Relaxed structures: GaAlAs2

In GaAlAs2, one Ga atom in 12 (site 1 of 3) was replaced by Cd, Sn or Pb. All runs used one cell of 48 atoms, in which the atoms and the lattice relaxed.

Cd substituting for Ga (site 1 of 3) in GaAlAs2 (P3m1), 1 in 12, spin-polarized, relaxed in r2SCAN:
{"group": "P3m1", "cell": {"a": 8.009, "c": 19.883}, "sites": [["Al", "1a", 0, 0, 0.6672], ["Al", "1c", "2/3", "1/3", 0.4999], ["Al", "1c", "2/3", "1/3", 0.8328], ["Al", "3d", 0.1663, 0.3326, 0.5], ["Al", "3d", 0.1686, 0.3373, 0.8314], ["Al", "3d", 0.5003, 0.0006, 0.6654], ["As", "1a", 0, 0, 0.1318], ["As", "1a", 0, 0, 0.4579], ["As", "1a", 0, 0, 0.7917], ["As", "1c", "2/3", "1/3", 0.2917], ["As", "1c", "2/3", "1/3", 0.6236], ["As", "1c", "2/3", "1/3", 0.958], ["As", "3d", 0.0011, 0.5005, 0.1252], ["As", "3d", 0.1663, 0.3326, 0.6242], ["As", "3d", 0.1678, 0.3355, 0.2932], ["As", "3d", 0.1735, 0.347, 0.9544], ["As", "3d", 0.5001, 0.0002, 0.4589], ["As", "3d", 0.5009, 0.0019, 0.7892], ["Cd", "1a", 0, 0, 0.0032], ["Ga", "1a", 0, 0, 0.3336], ["Ga", "1c", "2/3", "1/3", 0.1669], ["Ga", "3d", 0.0017, 0.5009, 0.0008], ["Ga", "3d", 0.1668, 0.3336, 0.1695], ["Ga", "3d", 0.5003, 0.0007, 0.3351]]}

Cd substituting for Ga (site 1 of 3) in GaAlAs2 (P3m1), 1 in 12, spin-polarized, relaxed in PBEsol:
{"group": "P3m1", "cell": {"a": 7.999, "c": 19.849}, "sites": [["Al", "1a", 0, 0, 0.6675], ["Al", "1c", "2/3", "1/3", 0.4998], ["Al", "1c", "2/3", "1/3", 0.8332], ["Al", "3d", 0.1662, 0.3324, 0.4999], ["Al", "3d", 0.1687, 0.3375, 0.8316], ["Al", "3d", 0.5003, 0.0006, 0.6654], ["As", "1a", 0, 0, 0.1311], ["As", "1a", 0, 0, 0.4576], ["As", "1a", 0, 0, 0.792], ["As", "1c", "2/3", "1/3", 0.2916], ["As", "1c", "2/3", "1/3", 0.6235], ["As", "1c", "2/3", "1/3", 0.9584], ["As", "3d", 0.0012, 0.5006, 0.1252], ["As", "3d", 0.1662, 0.3324, 0.6242], ["As", "3d", 0.1678, 0.3356, 0.2931], ["As", "3d", 0.1727, 0.3454, 0.9548], ["As", "3d", 0.5, 0.0001, 0.4587], ["As", "3d", 0.501, 0.0021, 0.7893], ["Cd", "1a", 0, 0, 0.0029], ["Ga", "1a", 0, 0, 0.3333], ["Ga", "1c", "2/3", "1/3", 0.1668], ["Ga", "3d", 0.0021, 0.5011, 0.0008], ["Ga", "3d", 0.1668, 0.3336, 0.1694], ["Ga", "3d", 0.5004, 0.0008, 0.335]]}

Sn substituting for Ga (site 1 of 3) in GaAlAs2 (P3m1), 1 in 12, spin-polarized, relaxed in r2SCAN:
{"group": "P3m1", "cell": {"a": 8.055, "c": 19.808}, "sites": [["Al", "1a", 0, 0, 0.6666], ["Al", "1c", "2/3", "1/3", 0.4992], ["Al", "1c", "2/3", "1/3", 0.8323], ["Al", "3d", 0.1664, 0.3328, 0.4995], ["Al", "3d", 0.1684, 0.3367, 0.8306], ["Al", "3d", 0.5003, 0.0005, 0.6652], ["As", "1a", 0, 0, 0.1326], ["As", "1a", 0, 0, 0.4582], ["As", "1a", 0, 0, 0.7923], ["As", "1c", "2/3", "1/3", 0.2927], ["As", "1c", "2/3", "1/3", 0.6239], ["As", "1c", "2/3", "1/3", 0.9577], ["As", "3d", 0.0002, 0.5001, 0.4587], ["As", "3d", 0.1664, 0.3327, 0.6245], ["As", "3d", 0.1672, 0.3344, 0.2929], ["As", "3d", 0.1773, 0.3547, 0.9553], ["As", "3d", 0.5004, 0.0008, 0.1263], ["As", "3d", 0.5008, 0.0017, 0.7899], ["Ga", "1a", 0, 0, 0.3333], ["Ga", "1c", "2/3", "1/3", 0.1683], ["Ga", "3d", 0.0001, 0.5, 0.3341], ["Ga", "3d", 0.1689, 0.3379, 0.1686], ["Ga", "3d", 0.502, 0.004, 0.0022], ["Sn", "1a", 0, 0, 0.9996]]}

Sn substituting for Ga (site 1 of 3) in GaAlAs2 (P3m1), 1 in 12, spin-polarized, relaxed in PBEsol:
{"group": "P3m1", "cell": {"a": 8.046, "c": 19.769}, "sites": [["Al", "1a", 0, 0, 0.6668], ["Al", "1c", "2/3", "1/3", 0.4989], ["Al", "1c", "2/3", "1/3", 0.8323], ["Al", "3d", 0.1663, 0.3327, 0.4994], ["Al", "3d", 0.1684, 0.3368, 0.8306], ["Al", "3d", 0.5003, 0.0005, 0.665], ["As", "1a", 0, 0, 0.1324], ["As", "1a", 0, 0, 0.4579], ["As", "1a", 0, 0, 0.7925], ["As", "1c", "2/3", "1/3", 0.293], ["As", "1c", "2/3", "1/3", 0.6237], ["As", "1c", "2/3", "1/3", 0.9578], ["As", "3d", 0.0004, 0.5002, 0.4585], ["As", "3d", 0.1663, 0.3326, 0.6245], ["As", "3d", 0.1671, 0.3343, 0.2929], ["As", "3d", 0.1779, 0.3558, 0.9555], ["As", "3d", 0.5005, 0.0011, 0.1266], ["As", "3d", 0.5009, 0.0018, 0.7899], ["Ga", "1a", 0, 0, 0.333], ["Ga", "1c", "2/3", "1/3", 0.1686], ["Ga", "3d", 0.0002, 0.5001, 0.3339], ["Ga", "3d", 0.1689, 0.3378, 0.1685], ["Ga", "3d", 0.5023, 0.0046, 0.0026], ["Sn", "1a", 0, 0, 0.9991]]}

Pb substituting for Ga (site 1 of 3) in GaAlAs2 (P3m1), 1 in 12, spin-polarized, relaxed in r2SCAN:
{"group": "P3m1", "cell": {"a": 8.05, "c": 19.877}, "sites": [["Al", "1a", 0, 0, 0.667], ["Al", "1c", "2/3", "1/3", 0.4996], ["Al", "1c", "2/3", "1/3", 0.832], ["Al", "3d", 0.1661, 0.3322, 0.4998], ["Al", "3d", 0.1692, 0.3384, 0.8296], ["Al", "3d", 0.5005, 0.0009, 0.6647], ["As", "1a", 0, 0, 0.1385], ["As", "1a", 0, 0, 0.4579], ["As", "1a", 0, 0, 0.7921], ["As", "1c", "2/3", "1/3", 0.2928], ["As", "1c", "2/3", "1/3", 0.6234], ["As", "1c", "2/3", "1/3", 0.9576], ["As", "3d", 0, 0.5, 0.1257], ["As", "3d", 0.1662, 0.3324, 0.6243], ["As", "3d", 0.168, 0.336, 0.2941], ["As", "3d", 0.1817, 0.3634, 0.9527], ["As", "3d", 0.5, 0, 0.4593], ["As", "3d", 0.5013, 0.0026, 0.7887], ["Ga", "1a", 0, 0, 0.3333], ["Ga", "1c", "2/3", "1/3", 0.1682], ["Ga", "3d", 0.1692, 0.3384, 0.1704], ["Ga", "3d", 0.5002, 0.0005, 0.3354], ["Ga", "3d", 0.5008, 0.0016, 0.0011], ["Pb", "1a", 0, 0, 0.0003]]}

Pb substituting for Ga (site 1 of 3) in GaAlAs2 (P3m1), 1 in 12, spin-polarized, relaxed in PBEsol:
{"group": "P3m1", "cell": {"a": 8.051, "c": 19.815}, "sites": [["Al", "1a", 0, 0, 0.6671], ["Al", "1c", "2/3", "1/3", 0.499], ["Al", "1c", "2/3", "1/3", 0.8321], ["Al", "3d", 0.1661, 0.3322, 0.4995], ["Al", "3d", 0.1691, 0.3383, 0.8297], ["Al", "3d", 0.5004, 0.0008, 0.6645], ["As", "1a", 0, 0, 0.1363], ["As", "1a", 0, 0, 0.4577], ["As", "1a", 0, 0, 0.7927], ["As", "1c", "2/3", "1/3", 0.2932], ["As", "1c", "2/3", "1/3", 0.6233], ["As", "1c", "2/3", "1/3", 0.9577], ["As", "3d", 0.0004, 0.5002, 0.459], ["As", "3d", 0.1661, 0.3322, 0.6244], ["As", "3d", 0.1676, 0.3353, 0.2938], ["As", "3d", 0.1824, 0.3649, 0.9537], ["As", "3d", 0.5003, 0.0007, 0.1265], ["As", "3d", 0.5013, 0.0026, 0.789], ["Ga", "1a", 0, 0, 0.3329], ["Ga", "1c", "2/3", "1/3", 0.1688], ["Ga", "3d", 0.1691, 0.3382, 0.1697], ["Ga", "3d", 0.5001, 0.0001, 0.3347], ["Ga", "3d", 0.502, 0.0039, 0.0024], ["Pb", "1a", 0, 0, 0.9987]]}
